Relaxed structures: Y6Ru4ZnCd

A uniaxial stress strained Y6Ru4ZnCd along [001]. Positive strain is tensile. The atoms and the rest of the lattice relaxed, so that the only stress is the imposed one.

Y6Ru4ZnCd (P4/mmm), relaxed in r2SCAN (VASP):
{"group": "P4/mmm", "cell": {"a": 3.432, "c": 43.176}, "sites": [["Cd", "2h", 0.5, 0.5, 0.1286], ["Ru", "2h", 0.5, 0.5, 0.0403], ["Ru", "2h", 0.5, 0.5, 0.2168], ["Ru", "2h", 0.5, 0.5, 0.2971], ["Ru", "2h", 0.5, 0.5, 0.46], ["Y", "1a", 0, 0, 0], ["Y", "1b", 0, 0, 0.5], ["Y", "2g", 0, 0, 0.0772], ["Y", "2g", 0, 0, 0.1801], ["Y", "2g", 0, 0, 0.2573], ["Y", "2g", 0, 0, 0.3347], ["Y", "2g", 0, 0, 0.4226], ["Zn", "2h", 0.5, 0.5, 0.3787]]}

Y6Ru4ZnCd (P4/mmm), relaxed in PBEsol (VASP):
{"group": "P4/mmm", "cell": {"a": 3.387, "c": 42.75}, "sites": [["Cd", "2h", 0.5, 0.5, 0.1285], ["Ru", "2h", 0.5, 0.5, 0.0403], ["Ru", "2h", 0.5, 0.5, 0.2167], ["Ru", "2h", 0.5, 0.5, 0.2971], ["Ru", "2h", 0.5, 0.5, 0.46], ["Y", "1a", 0, 0, 0], ["Y", "1b", 0, 0, 0.5], ["Y", "2g", 0, 0, 0.0773], ["Y", "2g", 0, 0, 0.1799], ["Y", "2g", 0, 0, 0.2572], ["Y", "2g", 0, 0, 0.3347], ["Y", "2g", 0, 0, 0.4225], ["Zn", "2h", 0.5, 0.5, 0.3786]]}

Y6Ru4ZnCd (P4/mmm), -0.75% uniaxial strain along [001], relaxed in r2SCAN (VASP):
{"group": "P4/mmm", "cell": {"a": 3.439, "c": 42.862}, "sites": [["Cd", "2h", 0.5, 0.5, 0.1284], ["Ru", "2h", 0.5, 0.5, 0.0405], ["Ru", "2h", 0.5, 0.5, 0.2162], ["Ru", "2h", 0.5, 0.5, 0.2968], ["Ru", "2h", 0.5, 0.5, 0.4599], ["Y", "1a", 0, 0, 0], ["Y", "1b", 0, 0, 0.5], ["Y", "2g", 0, 0, 0.0775], ["Y", "2g", 0, 0, 0.1794], ["Y", "2g", 0, 0, 0.2568], ["Y", "2g", 0, 0, 0.3345], ["Y", "2g", 0, 0, 0.4223], ["Zn", "2h", 0.5, 0.5, 0.3784]]}

Y6Ru4ZnCd (P4/mmm), -0.75% uniaxial strain along [001], relaxed in PBEsol (VASP):
{"group": "P4/mmm", "cell": {"a": 3.395, "c": 42.421}, "sites": [["Cd", "2h", 0.5, 0.5, 0.1283], ["Ru", "2h", 0.5, 0.5, 0.0405], ["Ru", "2h", 0.5, 0.5, 0.2161], ["Ru", "2h", 0.5, 0.5, 0.2968], ["Ru", "2h", 0.5, 0.5, 0.4598], ["Y", "1a", 0, 0, 0], ["Y", "1b", 0, 0, 0.5], ["Y", "2g", 0, 0, 0.0776], ["Y", "2g", 0, 0, 0.1791], ["Y", "2g", 0, 0, 0.2568], ["Y", "2g", 0, 0, 0.3345], ["Y", "2g", 0, 0, 0.4223], ["Zn", "2h", 0.5, 0.5, 0.3784]]}

Y6Ru4ZnCd (P4/mmm), -1.5% uniaxial strain along [001], relaxed in r2SCAN (VASP):
{"group": "P4/mmm", "cell": {"a": 3.446, "c": 42.538}, "sites": [["Cd", "2h", 0.5, 0.5, 0.1282], ["Ru", "2h", 0.5, 0.5, 0.0406], ["Ru", "2h", 0.5, 0.5, 0.2157], ["Ru", "2h", 0.5, 0.5, 0.2966], ["Ru", "2h", 0.5, 0.5, 0.4597], ["Y", "1a", 0, 0, 0], ["Y", "1b", 0, 0, 0.5], ["Y", "2g", 0, 0, 0.0777], ["Y", "2g", 0, 0, 0.1787], ["Y", "2g", 0, 0, 0.2564], ["Y", "2g", 0, 0, 0.3344], ["Y", "2g", 0, 0, 0.422], ["Zn", "2h", 0.5, 0.5, 0.3782]]}

Y6Ru4ZnCd (P4/mmm), -1.5% uniaxial strain along [001], relaxed in PBEsol (VASP):
{"group": "P4/mmm", "cell": {"a": 3.402, "c": 42.1}, "sites": [["Cd", "2h", 0.5, 0.5, 0.1282], ["Ru", "2h", 0.5, 0.5, 0.0406], ["Ru", "2h", 0.5, 0.5, 0.2156], ["Ru", "2h", 0.5, 0.5, 0.2966], ["Ru", "2h", 0.5, 0.5, 0.4597], ["Y", "1a", 0, 0, 0], ["Y", "1b", 0, 0, 0.5], ["Y", "2g", 0, 0, 0.0779], ["Y", "2g", 0, 0, 0.1785], ["Y", "2g", 0, 0, 0.2564], ["Y", "2g", 0, 0, 0.3344], ["Y", "2g", 0, 0, 0.422], ["Zn", "2h", 0.5, 0.5, 0.3782]]}

Y6Ru4ZnCd (P4/mmm), -2.25% uniaxial strain along [001], relaxed in r2SCAN (VASP):
{"group": "P4/mmm", "cell": {"a": 3.454, "c": 42.214}, "sites": [["Cd", "2h", 0.5, 0.5, 0.128], ["Ru", "2h", 0.5, 0.5, 0.0407], ["Ru", "2h", 0.5, 0.5, 0.2152], ["Ru", "2h", 0.5, 0.5, 0.2964], ["Ru", "2h", 0.5, 0.5, 0.4596], ["Y", "1a", 0, 0, 0], ["Y", "1b", 0, 0, 0.5], ["Y", "2g", 0, 0, 0.078], ["Y", "2g", 0, 0, 0.1781], ["Y", "2g", 0, 0, 0.2561], ["Y", "2g", 0, 0, 0.3343], ["Y", "2g", 0, 0, 0.4218], ["Zn", "2h", 0.5, 0.5, 0.3781]]}

Y6Ru4ZnCd (P4/mmm), -2.25% uniaxial strain along [001], relaxed in PBEsol (VASP):
{"group": "P4/mmm", "cell": {"a": 3.409, "c": 41.78}, "sites": [["Cd", "2h", 0.5, 0.5, 0.128], ["Ru", "2h", 0.5, 0.5, 0.0407], ["Ru", "2h", 0.5, 0.5, 0.2151], ["Ru", "2h", 0.5, 0.5, 0.2964], ["Ru", "2h", 0.5, 0.5, 0.4595], ["Y", "1a", 0, 0, 0], ["Y", "1b", 0, 0, 0.5], ["Y", "2g", 0, 0, 0.0781], ["Y", "2g", 0, 0, 0.1779], ["Y", "2g", 0, 0, 0.256], ["Y", "2g", 0, 0, 0.3342], ["Y", "2g", 0, 0, 0.4218], ["Zn", "2h", 0.5, 0.5, 0.378]]}

Y6Ru4ZnCd (P4/mmm), -2.25% uniaxial strain along [001], other dimensions held, relaxed in r2SCAN (VASP):
{"group": "P4/mmm", "cell": {"a": 3.432, "c": 42.214}, "sites": [["Cd", "2h", 0.5, 0.5, 0.1281], ["Ru", "2h", 0.5, 0.5, 0.0407], ["Ru", "2h", 0.5, 0.5, 0.2153], ["Ru", "2h", 0.5, 0.5, 0.2964], ["Ru", "2h", 0.5, 0.5, 0.4597], ["Y", "1a", 0, 0, 0], ["Y", "1b", 0, 0, 0.5], ["Y", "2g", 0, 0, 0.078], ["Y", "2g", 0, 0, 0.1781], ["Y", "2g", 0, 0, 0.2561], ["Y", "2g", 0, 0, 0.3344], ["Y", "2g", 0, 0, 0.4218], ["Zn", "2h", 0.5, 0.5, 0.3781]]}

Y6Ru4ZnCd (P4/mmm), -2.25% uniaxial strain along [001], other dimensions held, relaxed in PBEsol (VASP):
{"group": "P4/mmm", "cell": {"a": 3.388, "c": 41.78}, "sites": [["Cd", "2h", 0.5, 0.5, 0.128], ["Ru", "2h", 0.5, 0.5, 0.0407], ["Ru", "2h", 0.5, 0.5, 0.2152], ["Ru", "2h", 0.5, 0.5, 0.2963], ["Ru", "2h", 0.5, 0.5, 0.4596], ["Y", "1a", 0, 0, 0], ["Y", "1b", 0, 0, 0.5], ["Y", "2g", 0, 0, 0.0782], ["Y", "2g", 0, 0, 0.1778], ["Y", "2g", 0, 0, 0.256], ["Y", "2g", 0, 0, 0.3343], ["Y", "2g", 0, 0, 0.4217], ["Zn", "2h", 0.5, 0.5, 0.378]]}
